Crystal record: BaPt3O6 (Cmmm)

This crystal was derived from CaPt3O6 (Cmmm; itself made from MgPt3O6 by substitution) by replacing Ca by Ba.

The geometry is from PBEsol (GPAW, 800 eV cutoff) under symmetry constraints. Single-point runs followed with LAK (VASP). Values from the machine-learned potential MACE-MPA-0 follow a separate relaxation.

Computing times, on virtual CPUs of a shared server
Method | k-points | One run
PBEsol (GPAW) | 6×6×11 | 2.7 min on 6 CPUs
LAK (VASP) | 6×6×11 | not given
MACE-MPA-0 | n/a | under 1 s on 1 CPU
One run is the wall time to compute the 10-atom cell from scratch, at fixed geometry with those k-points, plus any analysis of its bands, orbitals and charges, which differs between methods.

The density of states is a broadened average over interpolated bands, and can be 20% or more from the value at the Fermi level itself.

The crystal is orthorhombic (Cmmm). Its primitive cell in JSON:
{"lattice_angstrom": [[3.6841, -5.2726, 0.0], [3.6841, 5.2726, 0.0], [0.0, 0.0, 3.3137]], "species": ["O", "O", "O", "O", "O", "O", "Ba", "Pt", "Pt", "Pt"], "fractional": [[0.6712, 0.942, 0.0], [0.3288, 0.058, 0.0], [0.942, 0.6712, 0.0], [0.058, 0.3288, 0.0], [0.6816, 0.3184, 0.5], [0.3184, 0.6816, 0.5], [0.5, 0.5, 0.0], [0.0, 0.5, 0.5], [0.0, 0.0, 0.0], [0.5, 0.0, 0.5]]}

At 0 K, MACE-MPA-0 finds no imaginary vibration in a supercell of 20 atoms.

Formation energy (eV/atom): PBEsol gives −0.965, MACE-MPA-0 gives −1.065
Volume per atom (Å³): PBEsol gives 12.87, MACE-MPA-0 gives 13.38
Bulk modulus (GPa): MACE-MPA-0 gives 151
Density of states at E_F (states/eV per atom): PBEsol gives 0.30, LAK gives 0.18

It has no band gap in PBEsol, and the states at the Fermi level are mainly Pt d and O p.